Relaxed structures: ScAuSn

A uniaxial stress strained ScAuSn along [001]. Positive strain is tensile. The atoms and the rest of the lattice relaxed, so that the only stress is the imposed one.

ScAuSn (F-43m), -1.5% uniaxial strain along [001], relaxed in PBE:
{"group": "I-4m2", "cell": {"a": 4.629, "c": 6.415}, "sites": [["Au", "2d", 0, 0.5, 0.75], ["Sc", "2b", 0, 0, 0.5], ["Sn", "2a", 0, 0, 0]]}

ScAuSn (F-43m), +1.5% uniaxial strain along [001], relaxed in PBE:
{"group": "I-4m2", "cell": {"a": 4.582, "c": 6.61}, "sites": [["Au", "2d", 0, 0.5, 0.75], ["Sc", "2b", 0, 0, 0.5], ["Sn", "2a", 0, 0, 0]]}

ScAuSn (F-43m), +3% uniaxial strain along [001], relaxed in PBE:
{"group": "I-4m2", "cell": {"a": 4.559, "c": 6.708}, "sites": [["Au", "2d", 0, 0.5, 0.75], ["Sc", "2b", 0, 0, 0.5], ["Sn", "2a", 0, 0, 0]]}

ScAuSn (F-43m), +3% uniaxial strain along [001], other dimensions held, relaxed in PBE:
{"group": "I-4m2", "cell": {"a": 4.605, "c": 6.708}, "sites": [["Au", "2d", 0, 0.5, 0.75], ["Sc", "2b", 0, 0, 0.5], ["Sn", "2a", 0, 0, 0]]}
